Relaxed structures: Ba4RhAsBrCl

A uniaxial stress strained Ba4RhAsBrCl along [010]. Positive strain is tensile. Indices refer to the conventional cell of the ordered crystal (P2/m). The atoms and the rest of the lattice relaxed, so that the only stress is the imposed one.

Ba4RhAsBrCl (P2/m), -1% uniaxial strain along [010], relaxed in r2SCAN:
{"group": "P2/m", "cell": {"a": 8.028, "b": 4.591, "c": 8.219, "beta": 108.85}, "sites": [["As", "1e", 0.5, 0.5, 0], ["Ba", "2m", 0.2453, 0, 0.7821], ["Ba", "2n", 0.2306, 0.5, 0.2143], ["Br", "1g", 0.5, 0, 0.5], ["Cl", "1f", 0, 0.5, 0.5], ["Rh", "1a", 0, 0, 0]]}

Ba4RhAsBrCl (P2/m), -1% uniaxial strain along [010], relaxed in PBEsol:
{"group": "P2/m", "cell": {"a": 7.89, "b": 4.514, "c": 8.105, "beta": 108.82}, "sites": [["As", "1e", 0.5, 0.5, 0], ["Ba", "2m", 0.2433, 0, 0.7804], ["Ba", "2n", 0.2308, 0.5, 0.2156], ["Br", "1g", 0.5, 0, 0.5], ["Cl", "1f", 0, 0.5, 0.5], ["Rh", "1a", 0, 0, 0]]}

Ba4RhAsBrCl (P2/m), +1% uniaxial strain along [010], relaxed in r2SCAN:
{"group": "P2/m", "cell": {"a": 7.992, "b": 4.684, "c": 8.174, "beta": 109.23}, "sites": [["As", "1e", 0.5, 0.5, 0], ["Ba", "2m", 0.2456, 0, 0.7825], ["Ba", "2n", 0.2302, 0.5, 0.2149], ["Br", "1g", 0.5, 0, 0.5], ["Cl", "1f", 0, 0.5, 0.5], ["Rh", "1a", 0, 0, 0]]}

Ba4RhAsBrCl (P2/m), +1% uniaxial strain along [010], relaxed in PBEsol:
{"group": "P2/m", "cell": {"a": 7.853, "b": 4.605, "c": 8.06, "beta": 109.27}, "sites": [["As", "1e", 0.5, 0.5, 0], ["Ba", "2m", 0.2436, 0, 0.7806], ["Ba", "2n", 0.2302, 0.5, 0.2161], ["Br", "1g", 0.5, 0, 0.5], ["Cl", "1f", 0, 0.5, 0.5], ["Rh", "1a", 0, 0, 0]]}

Ba4RhAsBrCl (P2/m), +2% uniaxial strain along [010], relaxed in r2SCAN:
{"group": "P2/m", "cell": {"a": 7.975, "b": 4.73, "c": 8.151, "beta": 109.4}, "sites": [["As", "1e", 0.5, 0.5, 0], ["Ba", "2m", 0.2457, 0, 0.7827], ["Ba", "2n", 0.23, 0.5, 0.2153], ["Br", "1g", 0.5, 0, 0.5], ["Cl", "1f", 0, 0.5, 0.5], ["Rh", "1a", 0, 0, 0]]}

Ba4RhAsBrCl (P2/m), +2% uniaxial strain along [010], relaxed in PBEsol:
{"group": "P2/m", "cell": {"a": 7.833, "b": 4.65, "c": 8.038, "beta": 109.47}, "sites": [["As", "1e", 0.5, 0.5, 0], ["Ba", "2m", 0.2438, 0, 0.7809], ["Ba", "2n", 0.2299, 0.5, 0.2164], ["Br", "1g", 0.5, 0, 0.5], ["Cl", "1f", 0, 0.5, 0.5], ["Rh", "1a", 0, 0, 0]]}

Ba4RhAsBrCl (P2/m), +2% uniaxial strain along [010], relaxed in r2SCAN+D3(BJ):
{"group": "P2/m", "cell": {"a": 7.929, "b": 4.703, "c": 8.077, "beta": 109.52}, "sites": [["As", "1e", 0.5, 0.5, 0], ["Ba", "2m", 0.245, 0, 0.7811], ["Ba", "2n", 0.2302, 0.5, 0.2164], ["Br", "1g", 0.5, 0, 0.5], ["Cl", "1f", 0, 0.5, 0.5], ["Rh", "1a", 0, 0, 0]]}

Ba4RhAsBrCl (P2/m), +2% uniaxial strain along [010], other dimensions held, relaxed in r2SCAN:
{"group": "P2/m", "cell": {"a": 8.01, "b": 4.73, "c": 8.196, "beta": 109.05}, "sites": [["As", "1e", 0.5, 0.5, 0], ["Ba", "2m", 0.2468, 0, 0.7838], ["Ba", "2n", 0.2294, 0.5, 0.2145], ["Br", "1g", 0.5, 0, 0.5], ["Cl", "1f", 0, 0.5, 0.5], ["Rh", "1a", 0, 0, 0]]}

Ba4RhAsBrCl (P2/m), +2% uniaxial strain along [010], other dimensions held, relaxed in PBEsol:
{"group": "P2/m", "cell": {"a": 7.871, "b": 4.65, "c": 8.082, "beta": 109.04}, "sites": [["As", "1e", 0.5, 0.5, 0], ["Ba", "2m", 0.245, 0, 0.782], ["Ba", "2n", 0.2292, 0.5, 0.2156], ["Br", "1g", 0.5, 0, 0.5], ["Cl", "1f", 0, 0.5, 0.5], ["Rh", "1a", 0, 0, 0]]}
